Tb2Ni3Si5 (Ibam)

The starting structure is Materials Project mp-15204.

Method
VASP relaxed the atoms and the lattice in PBE, with PBE PAW potentials (Si, Ni_pv, Tb_3), a 520 eV cutoff, Gaussian smearing of 0.1 eV and 5×5×5 k-points along the computed cell's own vectors. The spins are collinear and spin–orbit coupling is left out, so no moment has an orbital part. An atom's moment is the part within a sphere round it, so the atoms' moments needn't add up to the cell's.

Computing times, on virtual CPUs of a shared Intel Xeon server
Method | k-points | Work | Runs | Total CPU time
PBE (VASP) | 5×5×5 | 1 cell of 20 atoms, relaxed | 4 | 4.2 h
A total includes any relaxation, mostly from another method's geometry, and further runs for band edges, spin states, other properties or references, whose cells and meshes can differ.

The 4f electrons of Tb are frozen in the core, as in Tb³⁺, so no computed moment includes theirs. By Hund's rules the free ion has 9 μB, from spin and orbit together, and a crystal's field can lower that. The PBE formation energy is against the pure elements, each relaxed by the same method, and has no fitted corrections. In a test on known compounds, such values lay typically 0.05 eV per atom from measured enthalpies, and over 0.18 in one case of ten. It doesn't show whether the crystal is stable against other compounds.

Structure
The crystal is orthorhombic (Ibam). Its 20-atom cell in POSCAR format:
Tb2Ni3Si5
1.0
-4.7916 5.5844 2.8255
4.7916 -5.5844 2.8255
4.7916 5.5844 -2.8255
Si Ni Tb
10 6 4
Direct
0.25 0.25 0
0.75 0.75 0
0.5163 0.25 0.2663
0.9837 0.25 0.7337
0.4837 0.75 0.7337
0.0163 0.75 0.2663
0.6073 0.848 0.4552
0.1073 0.652 0.7593
0.8927 0.348 0.2407
0.3927 0.152 0.5448
0.1342 0.8879 0.0221
0.75 0.25 0.5
0.6342 0.6121 0.2463
0.3658 0.3879 0.7537
0.8658 0.1121 0.9779
0.25 0.75 0.5
0.8687 0.7634 0.6322
0.1313 0.2366 0.3678
0.6313 0.2634 0.8947
0.3687 0.7366 0.1053

Spin moments in μB, without the 4f electrons of Tb, in the same order of atoms:
PBE: 0.00 0.00 0.00 0.00 0.00 0.00 0.00 0.00 0.00 0.00 0.00 0.00 0.00 0.00 0.00 0.00 0.00 0.00 0.00 0.00

Results
Net spin moment of the 20-atom cell, without the 4f electrons of Tb: PBE gives 0.00 μB
Formation energy: PBE gives −0.798 eV/atom
Volume: PBE gives 15.12 Å³ per atom

In PBE the state given has no atom with a moment of 0.1 μB or more, and no gap or one of under 0.1 eV. Its spins started with sizes of 1.5 μB on Ni. The crystal was first relaxed from a start with parallel spins, and two other patterns of signs were then tried at that geometry. Both ended with much the same moments as the first. An order that wasn't tried may lie lower. The relaxation kept the symmetry of the atoms and their starting spins. Any distortions of under 0.02 Å were then averaged out.

Experiment
The measured lattice constant c is 5.6286 Å at 25 K (Szytuła et al., 1997), while PBE gives 5.651 Å. The measured lattice constant a is 9.5442 Å at 25 K (Szytuła et al., 1997), while PBE gives 9.583 Å. The measured lattice constant b is 11.1364 Å at 25 K (Szytuła et al., 1997), while PBE gives 11.169 Å. The measured ordered moment of Tb is 7.87 μB at 2 K (Szytuła et al., 1997; it includes the orbital moment).